Crystal record: Sc2GeSe4 (Fd-3m)

The starting structure is a calculated one from the Open Quantum Materials Database.

The geometry is from r2SCAN (our DFT code, 500 eV cutoff) under symmetry constraints. Single-point runs followed with the hybrid HSE06 (VASP).

Computing times, on virtual CPUs of a shared AMD EPYC server
Method | k-points | One run
r2SCAN (our DFT code) | 4×4×4 | 28 s on 1 CPU
GLLB-SC (GPAW) | 4×4×4 | not given
TM (VASP) | 4×4×4 | not given
HSE06 (VASP) | 2×2×2 | not given
DSH (VASP) | 2×2×2 | not given
One run is the wall time to compute the 14-atom cell from scratch, at fixed geometry with those k-points, plus any analysis of its bands, orbitals and charges, which differs between methods. One run of DSH (VASP) leaves out the run for its permittivity.

For the thermal conductivity, force constants were fitted to randomly displaced supercells, with k-meshes of their own, for the phonons' Boltzmann equation with three-phonon, four-phonon and isotope scattering. The crystal is perfect, ordered and at its 0 K volume, and conduction and scattering by electrons are left out. With r2SCAN or PBEsol, half of about 90 measured crystals came within a fifth and nine in ten within a factor of 2, not counting the softest and most anharmonic, for which no value is given. Heat that tunnels between modes is added, by Wigner's formula. A learned potential lacks long-range dipole forces, and is typically 10 to 25% from DFT.

The crystal is cubic, Fd-3m (No. 227, origin choice 1), with a = 11.305 Å. Its sites are Sc 16c (0.1250, 0.1250, 0.1250); Ge 8b (0, 0, 1/2); Se 32e (0.1351, 0.1351, 0.3649).

Property | Method and value
Band gap (eV) | r2SCAN gives 0.88, HSE06 gives 1.32
Formation energy (eV/atom) | r2SCAN gives −1.406
Volume per atom (Å³) | r2SCAN gives 25.80
Mean lattice thermal conductivity at 300 K (W/(m K)) | r2SCAN gives 1.56

In r2SCAN the gap is indirect; the valence edge is mainly Se p and Sc d; the conduction edge is mainly Sc d. With a new fit of force constants to other supercells, with denser k-meshes, and a denser mesh of phonons, r2SCAN gives a mean lattice thermal conductivity at 300 K of 1.77 W/(m K). LDA in the program VASP disagrees on the band gap, giving 0.44 eV. The machine-learned potential PET-MAD-S 1.6 disagrees on the mean lattice thermal conductivity at 300 K, giving 2.04 W/(m K).

At 0 K, r2SCAN finds no imaginary vibration at the zone centre.